Relaxed structures: TeO3

In TeO3, every Te atom was replaced by S or Se. Each began in the structure of TeO3, and the atoms and the lattice relaxed within its symmetry.

SO3 (Pnna), relaxed in r2SCAN:
{"group": "Pnna", "cell": {"a": 4.341, "b": 4.259, "c": 7.29}, "sites": [["O", "4d", 0.1008, 0.25, 0.75], ["O", "8e", 0.0581, 0.2094, 0.0756], ["S", "4c", 0.25, 0, 0.9049]]}

SO3 (Pnna), relaxed in PBEsol:
{"group": "Pnna", "cell": {"a": 4.353, "b": 4.279, "c": 7.299}, "sites": [["O", "4d", 0.1002, 0.25, 0.75], ["O", "8e", 0.0582, 0.2096, 0.076], ["S", "4c", 0.25, 0, 0.905]]}

SeO3 (Pnna), relaxed in r2SCAN:
{"group": "Pnna", "cell": {"a": 4.713, "b": 4.533, "c": 7.821}, "sites": [["O", "4d", 0.0977, 0.25, 0.75], ["O", "8e", 0.0633, 0.2145, 0.0755], ["Se", "4c", 0.25, 0, 0.9056]]}

SeO3 (Pnna), relaxed in PBEsol:
{"group": "Pnna", "cell": {"a": 4.737, "b": 4.568, "c": 7.843}, "sites": [["O", "4d", 0.0963, 0.25, 0.75], ["O", "8e", 0.0636, 0.2147, 0.0759], ["Se", "4c", 0.25, 0, 0.9059]]}
